Relaxed structures: YNbO4

In YNbO4, one Y atom in 8 was replaced by Sr, La or Hf. All runs used one cell of 48 atoms, in which the atoms and the lattice relaxed.

YNbO4 (C2/c), relaxed in vdW-DF3-opt2 (Quantum ESPRESSO):
{"group": "C2/c", "cell": {"a": 7.052, "b": 10.969, "c": 5.088, "beta": 131.5}, "sites": [["Nb", "4e", 0, 0.3937, 0.25], ["O", "8f", 0.1597, 0.289, 0.1609], ["O", "8f", 0.247, 0.4682, 0.7063], ["Y", "4e", 0, 0.1289, 0.75]]}

Sr substituting for Y in YNbO4 (C2/c), 1 in 8, relaxed in r2SCAN (our DFT code):
{"group": "C2", "cell": {"a": 15.93, "b": 11.056, "c": 7.609, "beta": 116.2}, "sites": [["Nb", "2a", 0, 0.424, 0], ["Nb", "2b", 0, 0.9213, 0.5], ["Nb", "4c", 0.1256, 0.2015, 0.8781], ["Nb", "4c", 0.1259, 0.7053, 0.3735], ["Nb", "4c", 0.2486, 0.9213, 0.2473], ["O", "4c", 0.0102, 0.3352, 0.2201], ["O", "4c", 0.0114, 0.8466, 0.7365], ["O", "4c", 0.0232, 0.6065, 0.2997], ["O", "4c", 0.0234, 0.0996, 0.8165], ["O", "4c", 0.1015, 0.0235, 0.5567], ["O", "4c", 0.1048, 0.5198, 0.0564], ["O", "4c", 0.1139, 0.7811, 0.1376], ["O", "4c", 0.1217, 0.278, 0.6508], ["O", "4c", 0.1331, 0.7815, 0.6071], ["O", "4c", 0.1446, 0.276, 0.1189], ["O", "4c", 0.146, 0.0221, 0.1938], ["O", "4c", 0.1565, 0.5303, 0.6995], ["O", "4c", 0.2275, 0.1016, 0.931], ["O", "4c", 0.2276, 0.6037, 0.4293], ["O", "4c", 0.2344, 0.8474, 0.0079], ["O", "4c", 0.2398, 0.3458, 0.5145], ["Sr", "2b", 0, 0.4418, 0.5], ["Y", "2a", 0, 0.9408, 0], ["Y", "4c", 0.1253, 0.685, 0.875], ["Y", "4c", 0.1258, 0.1835, 0.376], ["Y", "4c", 0.2487, 0.9406, 0.7481]]}

Sr substituting for Y in YNbO4 (C2/c), 1 in 8, relaxed in PBEsol (our DFT code):
{"group": "C2", "cell": {"a": 15.714, "b": 10.976, "c": 7.62, "beta": 116.31}, "sites": [["Nb", "2a", 0, 0.4182, 0], ["Nb", "2b", 0, 0.9183, 0.5], ["Nb", "4c", 0.1256, 0.7091, 0.3736], ["Nb", "4c", 0.1259, 0.2055, 0.8784], ["Nb", "4c", 0.2488, 0.9176, 0.247], ["O", "4c", 0.0077, 0.3339, 0.2239], ["O", "4c", 0.0089, 0.8458, 0.7373], ["O", "4c", 0.0233, 0.6067, 0.3016], ["O", "4c", 0.0243, 0.0993, 0.8177], ["O", "4c", 0.1013, 0.0239, 0.5556], ["O", "4c", 0.1034, 0.5197, 0.0554], ["O", "4c", 0.1161, 0.7822, 0.1361], ["O", "4c", 0.1242, 0.2792, 0.6493], ["O", "4c", 0.1312, 0.7826, 0.6092], ["O", "4c", 0.1406, 0.2782, 0.1191], ["O", "4c", 0.1464, 0.0222, 0.1953], ["O", "4c", 0.1569, 0.5302, 0.7018], ["O", "4c", 0.2268, 0.6036, 0.428], ["O", "4c", 0.2272, 0.1012, 0.9303], ["O", "4c", 0.2378, 0.8452, 0.0073], ["O", "4c", 0.2419, 0.3451, 0.5133], ["Sr", "2b", 0, 0.4427, 0.5], ["Y", "2a", 0, 0.9417, 0], ["Y", "4c", 0.1252, 0.6843, 0.8753], ["Y", "4c", 0.1256, 0.1826, 0.3759], ["Y", "4c", 0.249, 0.9413, 0.7482]]}

La substituting for Y in YNbO4 (C2/c), 1 in 8, relaxed in r2SCAN (our DFT code):
{"group": "C2", "cell": {"a": 15.893, "b": 11.057, "c": 7.628, "beta": 116.33}, "sites": [["La", "2b", 0, 0.4417, 0.5], ["Nb", "2a", 0, 0.4211, 0], ["Nb", "2b", 0, 0.9214, 0.5], ["Nb", "4c", 0.1258, 0.2012, 0.8785], ["Nb", "4c", 0.1261, 0.7075, 0.3749], ["Nb", "4c", 0.2476, 0.9199, 0.2461], ["O", "4c", 0.0105, 0.8466, 0.7357], ["O", "4c", 0.0113, 0.3385, 0.2281], ["O", "4c", 0.023, 0.6068, 0.3063], ["O", "4c", 0.023, 0.1008, 0.8165], ["O", "4c", 0.1023, 0.0226, 0.5575], ["O", "4c", 0.1029, 0.5197, 0.055], ["O", "4c", 0.1148, 0.7816, 0.1381], ["O", "4c", 0.1195, 0.2778, 0.6469], ["O", "4c", 0.1346, 0.7806, 0.61], ["O", "4c", 0.1408, 0.2766, 0.1154], ["O", "4c", 0.1464, 0.0225, 0.1921], ["O", "4c", 0.1541, 0.527, 0.6984], ["O", "4c", 0.2266, 0.6041, 0.4295], ["O", "4c", 0.2279, 0.1019, 0.9322], ["O", "4c", 0.2361, 0.8467, 0.0093], ["O", "4c", 0.2402, 0.3461, 0.515], ["Y", "2a", 0, 0.9413, 0], ["Y", "4c", 0.1257, 0.6861, 0.8764], ["Y", "4c", 0.1261, 0.1821, 0.3754], ["Y", "4c", 0.2495, 0.9407, 0.7496]]}

La substituting for Y in YNbO4 (C2/c), 1 in 8, relaxed in PBEsol (our DFT code):
{"group": "C2", "cell": {"a": 15.69, "b": 10.972, "c": 7.639, "beta": 116.47}, "sites": [["La", "2b", 0, 0.4427, 0.5], ["Nb", "2a", 0, 0.4168, 0], ["Nb", "2b", 0, 0.9184, 0.5], ["Nb", "4c", 0.1258, 0.2049, 0.8784], ["Nb", "4c", 0.1259, 0.7107, 0.3749], ["Nb", "4c", 0.2479, 0.9165, 0.2461], ["O", "4c", 0.0082, 0.8457, 0.7368], ["O", "4c", 0.009, 0.3373, 0.2305], ["O", "4c", 0.0231, 0.6064, 0.3074], ["O", "4c", 0.0236, 0.1005, 0.8175], ["O", "4c", 0.102, 0.023, 0.5564], ["O", "4c", 0.1022, 0.5197, 0.0542], ["O", "4c", 0.1167, 0.7825, 0.1367], ["O", "4c", 0.122, 0.2793, 0.6455], ["O", "4c", 0.1325, 0.7817, 0.6115], ["O", "4c", 0.1378, 0.2783, 0.1162], ["O", "4c", 0.1469, 0.0226, 0.1935], ["O", "4c", 0.1544, 0.5271, 0.6999], ["O", "4c", 0.226, 0.6039, 0.4284], ["O", "4c", 0.2275, 0.1016, 0.9312], ["O", "4c", 0.2388, 0.845, 0.0085], ["O", "4c", 0.2423, 0.3452, 0.5137], ["Y", "2a", 0, 0.9423, 0], ["Y", "4c", 0.1256, 0.6851, 0.8766], ["Y", "4c", 0.1261, 0.1812, 0.3754], ["Y", "4c", 0.2496, 0.9416, 0.7495]]}

La substituting for Y in YNbO4 (C2/c), 1 in 8, relaxed in vdW-DF3-opt2 (Quantum ESPRESSO):
{"group": "C2", "cell": {"a": 15.814, "b": 11.038, "c": 7.664, "beta": 116.44}, "sites": [["La", "2b", 0, 0.4423, 0.5], ["Nb", "2a", 0, 0.4185, 0], ["Nb", "2b", 0, 0.9194, 0.5], ["Nb", "4c", 0.1258, 0.2036, 0.8784], ["Nb", "4c", 0.1259, 0.7095, 0.3749], ["Nb", "4c", 0.2478, 0.9177, 0.2462], ["O", "4c", 0.0091, 0.846, 0.7369], ["O", "4c", 0.0098, 0.3377, 0.23], ["O", "4c", 0.0229, 0.6062, 0.3066], ["O", "4c", 0.0233, 0.1004, 0.8171], ["O", "4c", 0.1021, 0.0231, 0.5568], ["O", "4c", 0.1026, 0.52, 0.0546], ["O", "4c", 0.116, 0.782, 0.1367], ["O", "4c", 0.1211, 0.2787, 0.6455], ["O", "4c", 0.1332, 0.7812, 0.6113], ["O", "4c", 0.139, 0.2776, 0.1166], ["O", "4c", 0.1466, 0.0227, 0.193], ["O", "4c", 0.1543, 0.5275, 0.6992], ["O", "4c", 0.2263, 0.6037, 0.4289], ["O", "4c", 0.2277, 0.1015, 0.9316], ["O", "4c", 0.2378, 0.8458, 0.0083], ["O", "4c", 0.2415, 0.3456, 0.5136], ["Y", "2a", 0, 0.9418, 0], ["Y", "4c", 0.1257, 0.6856, 0.8765], ["Y", "4c", 0.1261, 0.1816, 0.3754], ["Y", "4c", 0.2495, 0.9412, 0.7494]]}

La substituting for Y in YNbO4 (C2/c), 1 in 8, relaxed in HSE06 (our DFT code):
{"group": "C2", "cell": {"a": 15.781, "b": 11.048, "c": 7.635, "beta": 116.31}, "sites": [["La", "2b", 0, 0.4422, 0.5], ["Nb", "2a", 0, 0.4185, 0], ["Nb", "2b", 0, 0.9196, 0.5], ["Nb", "4c", 0.1258, 0.2032, 0.8782], ["Nb", "4c", 0.126, 0.7095, 0.3748], ["Nb", "4c", 0.2476, 0.9179, 0.2459], ["O", "4c", 0.0096, 0.8469, 0.7354], ["O", "4c", 0.0106, 0.3386, 0.2288], ["O", "4c", 0.0236, 0.6085, 0.3089], ["O", "4c", 0.0238, 0.1022, 0.8181], ["O", "4c", 0.1016, 0.0212, 0.556], ["O", "4c", 0.1019, 0.5182, 0.0539], ["O", "4c", 0.1155, 0.7815, 0.1381], ["O", "4c", 0.1202, 0.2779, 0.6468], ["O", "4c", 0.1339, 0.7805, 0.61], ["O", "4c", 0.1396, 0.2767, 0.1148], ["O", "4c", 0.147, 0.021, 0.1937], ["O", "4c", 0.1548, 0.525, 0.7007], ["O", "4c", 0.2258, 0.6056, 0.4284], ["O", "4c", 0.2272, 0.1034, 0.9307], ["O", "4c", 0.2369, 0.8466, 0.0094], ["O", "4c", 0.2411, 0.3462, 0.5154], ["Y", "2a", 0, 0.9418, 0], ["Y", "4c", 0.1257, 0.6858, 0.8763], ["Y", "4c", 0.1261, 0.1815, 0.3753], ["Y", "4c", 0.2496, 0.941, 0.7497]]}

Hf substituting for Y in YNbO4 (C2/c), 1 in 8, spin-polarized, relaxed in r2SCAN (our DFT code):
{"group": "C2", "cell": {"a": 15.712, "b": 10.913, "c": 7.597, "beta": 116.79}, "sites": [["Hf", "2b", 0, 0.443, 0.5], ["Nb", "2a", 0, 0.42, 0], ["Nb", "2b", 0, 0.9194, 0.5], ["Nb", "4c", 0.1257, 0.7059, 0.3759], ["Nb", "4c", 0.1263, 0.2081, 0.8722], ["Nb", "4c", 0.2488, 0.4172, 0.7475], ["O", "4c", 0.0091, 0.8441, 0.7366], ["O", "4c", 0.0117, 0.3567, 0.2519], ["O", "4c", 0.0233, 0.1055, 0.8174], ["O", "4c", 0.0241, 0.5998, 0.3323], ["O", "4c", 0.1008, 0.5266, 0.0582], ["O", "4c", 0.1026, 0.0233, 0.5597], ["O", "4c", 0.108, 0.2823, 0.6274], ["O", "4c", 0.116, 0.7802, 0.138], ["O", "4c", 0.1264, 0.2833, 0.1039], ["O", "4c", 0.1354, 0.7797, 0.614], ["O", "4c", 0.1373, 0.5149, 0.6873], ["O", "4c", 0.1481, 0.0234, 0.1949], ["O", "4c", 0.226, 0.5982, 0.4361], ["O", "4c", 0.2272, 0.1002, 0.9358], ["O", "4c", 0.2416, 0.3401, 0.5112], ["O", "4c", 0.2453, 0.8413, 0.0151], ["Y", "2a", 0, 0.9436, 0], ["Y", "4c", 0.1242, 0.6823, 0.8723], ["Y", "4c", 0.1248, 0.1834, 0.373], ["Y", "4c", 0.2489, 0.4404, 0.2491]]}

Hf substituting for Y in YNbO4 (C2/c), 1 in 8, spin-polarized, relaxed in PBEsol (our DFT code):
{"group": "C2", "cell": {"a": 15.556, "b": 10.839, "c": 7.604, "beta": 117.0}, "sites": [["Hf", "2b", 0, 0.4432, 0.5], ["Nb", "2a", 0, 0.4175, 0], ["Nb", "2b", 0, 0.9148, 0.5], ["Nb", "4c", 0.1251, 0.7079, 0.3759], ["Nb", "4c", 0.1253, 0.2113, 0.872], ["Nb", "4c", 0.2494, 0.415, 0.7472], ["O", "4c", 0.0072, 0.8414, 0.7389], ["O", "4c", 0.0087, 0.3538, 0.2504], ["O", "4c", 0.0232, 0.1042, 0.8205], ["O", "4c", 0.024, 0.5975, 0.3348], ["O", "4c", 0.1009, 0.5275, 0.0571], ["O", "4c", 0.1017, 0.0231, 0.5561], ["O", "4c", 0.1097, 0.284, 0.6258], ["O", "4c", 0.1189, 0.7822, 0.138], ["O", "4c", 0.1266, 0.284, 0.1073], ["O", "4c", 0.1338, 0.7806, 0.6155], ["O", "4c", 0.1399, 0.5158, 0.6884], ["O", "4c", 0.1498, 0.0245, 0.1942], ["O", "4c", 0.2261, 0.5981, 0.4347], ["O", "4c", 0.2264, 0.1011, 0.932], ["O", "4c", 0.2426, 0.3399, 0.511], ["O", "4c", 0.2457, 0.8422, 0.0153], ["Y", "2a", 0, 0.9431, 0], ["Y", "4c", 0.1244, 0.6816, 0.8737], ["Y", "4c", 0.1245, 0.1828, 0.3739], ["Y", "4c", 0.2493, 0.4422, 0.249]]}
